Relaxed structures: GaAl4N2As3

Films of GaAl4N2As3 with (11-20) faces were cut to different thicknesses. Each has the bulk's composition, and bare surfaces. Indices refer to the conventional cell of the ordered crystal (R3m). The in-plane lattice was held at the bulk's, and all atoms relaxed.

The (11-20) surface of GaAl4N2As3 (R3m), 3.7 Å film, relaxed in r2SCAN:
20
Lattice="15.265 -0.0204 0 -0.8747 6.2991 0 0 0 14.8276" pbc="T T F"
As 1.816 3.333 5.948
As 14.165 0.474 6.124
As 5.105 0.677 6.158
Al -0.24 2.57 6.999
Ga 12.015 0.15 7.186
Al 9.076 1.313 7.389
N 10.853 1.591 7.413
Al 3.151 1.883 7.374
Al 6.194 2.472 7.372
N 7.967 2.762 7.403
Al 8.638 4.463 7.438
N 10.416 4.741 7.415
N 7.53 5.911 7.424
Al 2.714 5.032 7.453
Al 5.757 5.622 7.456
Ga 11.578 3.3 7.641
Al -0.677 5.72 7.829
As 13.727 3.623 8.703
As 4.668 3.827 8.669
As 2.253 0.183 8.88

The (11-20) surface of GaAl4N2As3 (R3m), 3.7 Å film, relaxed in PBEsol:
20
Lattice="15.3442 0.0003 0 -0.8707 6.2704 0 0 0 14.8276" pbc="T T F"
As 1.814 3.349 5.935
As 14.237 0.499 6.099
As 5.117 0.668 6.144
Al -0.219 2.55 7.036
Ga 12.091 0.159 7.185
Al 9.131 1.309 7.39
N 10.917 1.591 7.415
Al 3.167 1.92 7.383
Al 6.226 2.454 7.384
N 8.008 2.748 7.405
Al 8.696 4.444 7.437
N 10.482 4.726 7.412
Al 2.731 5.055 7.445
Al 5.791 5.589 7.444
N 7.573 5.883 7.423
Ga 11.656 3.294 7.642
Al -0.655 5.685 7.792
As 13.802 3.634 8.729
As 4.682 3.803 8.683
As 2.25 0.214 8.892

The (11-20) surface of GaAl4N2As3 (R3m), 5.5 Å film, relaxed in r2SCAN:
30
Lattice="15.265 -0.0204 0 -0.8747 6.2991 0 0 0 16.6552" pbc="T T F"
As 1.866 3.356 6.007
As 4.98 6.042 6.049
As 14.009 0.692 6.059
Al 14.819 2.895 6.582
Al 2.648 5.554 6.604
Al 6.48 1.952 6.721
N 10.352 4.787 6.838
N 8.189 2.504 6.894
Ga 11.772 0.294 6.952
Al 8.617 4.299 7.01
Al 14.933 0.086 8.328
As 2.178 0.357 8.328
Al 8.98 1.481 8.328
N 10.879 1.528 8.328
Al 2.601 2.746 8.328
As 5.031 3.064 8.328
Ga 11.173 3.707 8.328
As 13.591 4.018 8.328
Al 5.853 5.357 8.328
N 7.736 5.463 8.328
Al 8.617 4.299 9.645
Ga 11.772 0.294 9.704
N 8.189 2.504 9.761
N 10.352 4.787 9.817
Al 6.48 1.952 9.934
Al 14.819 2.895 10.073
Al 2.648 5.554 10.051
As 14.009 0.692 10.596
As 1.866 3.356 10.649
As 4.98 6.042 10.606

The (11-20) surface of GaAl4N2As3 (R3m), 5.5 Å film, relaxed in PBEsol:
30
Lattice="15.3442 0.0003 0 -0.8707 6.2704 0 0 0 16.6552" pbc="T T F"
As 14.085 0.699 6.05
As 1.885 3.32 5.996
As 5.024 6.009 6.041
Al 14.908 2.903 6.603
Al 2.688 5.515 6.631
Al 6.51 1.957 6.734
N 10.414 4.775 6.83
N 8.233 2.501 6.891
Ga 11.844 0.307 6.96
Al 8.668 4.299 7.013
Al 14.998 0.134 8.328
As 2.181 0.358 8.328
Al 9.02 1.452 8.328
N 10.934 1.548 8.328
Al 2.597 2.757 8.328
As 5.044 3.082 8.328
Ga 11.219 3.685 8.328
As 13.646 4.031 8.328
Al 5.894 5.376 8.328
N 7.792 5.501 8.328
Al 8.668 4.299 9.643
Ga 11.844 0.307 9.695
N 8.233 2.501 9.764
N 10.414 4.775 9.825
Al 6.51 1.957 9.921
Al 2.688 5.515 10.025
Al 14.908 2.903 10.052
As 14.085 0.699 10.606
As 5.024 6.009 10.614
As 1.885 3.32 10.66

The (11-20) surface of GaAl4N2As3 (R3m), 7.3 Å film, relaxed in r2SCAN:
40
Lattice="15.265 -0.0204 0 -0.8747 6.2991 0 0 0 18.4828" pbc="T T F"
As 5.581 0.139 5.741
As 1.969 3.407 5.818
As 14.162 0.43 5.88
Al -0.208 2.614 6.544
Al 2.576 5.646 6.538
Al 6.287 2.136 6.905
Ga 12.009 0.086 6.956
N 8.026 2.62 7.038
N 10.394 4.677 7.157
Al 9.087 1.177 7.312
N 10.864 1.489 7.335
Al 8.604 4.341 7.269
Ga 11.473 3.22 7.463
N 7.575 5.798 7.599
Al 5.757 5.586 7.813
Al 14.18 6.043 8.028
Al 2.713 2.773 8.08
As 13.721 3.673 8.245
As 2.144 0.402 8.284
As 5.057 3.369 8.511
As 5.494 0.219 9.972
As 14.158 0.524 10.238
As 1.707 3.552 10.199
Al 2.276 5.922 10.403
Al 14.617 2.893 10.454
Al 6.195 2.436 10.67
N 8.012 2.649 10.883
Ga 11.911 0.07 11.019
N 10.427 4.638 11.148
Al 9.041 1.191 11.214
Al 8.65 4.327 11.171
N 10.832 1.527 11.326
N 7.589 5.77 11.445
Ga 11.572 3.236 11.527
Al 5.85 5.286 11.578
Al 3.013 2.497 11.945
Al -0.645 5.764 11.939
As 13.725 3.58 12.603
As 2.406 0.257 12.665
As 5.144 3.289 12.742

The (11-20) surface of GaAl4N2As3 (R3m), 7.3 Å film, relaxed in PBEsol:
40
Lattice="15.3442 0.0003 0 -0.8707 6.2704 0 0 0 18.4828" pbc="T T F"
As 5.601 0.167 5.721
As 1.999 3.393 5.798
As 14.228 0.431 5.858
Al -0.168 2.569 6.581
Al 2.617 5.622 6.585
Ga 12.084 0.102 6.977
Al 6.307 2.137 6.96
N 8.057 2.623 7.06
N 10.459 4.669 7.172
Al 9.136 1.187 7.329
N 10.922 1.494 7.347
Al 8.661 4.333 7.291
Ga 11.548 3.219 7.478
N 7.617 5.782 7.603
Al 5.793 5.577 7.779
Al 14.253 6.025 8.008
Al 2.725 2.782 8.066
As 2.132 0.416 8.303
As 13.804 3.655 8.261
As 5.066 3.39 8.563
As 5.501 0.255 9.919
As 14.24 0.52 10.222
As 1.697 3.551 10.18
Al 2.29 5.917 10.417
Al 14.688 2.89 10.475
Al 6.228 2.441 10.703
N 8.052 2.646 10.88
Ga 11.984 0.084 11.004
N 10.487 4.629 11.136
Al 9.097 1.197 11.192
Al 8.701 4.323 11.153
N 10.894 1.533 11.31
N 7.621 5.758 11.423
Ga 11.648 3.237 11.506
Al 5.871 5.272 11.523
Al 3.052 2.487 11.898
Al -0.604 5.704 11.902
As 13.793 3.566 12.625
As 2.434 0.258 12.685
As 5.166 3.302 12.762
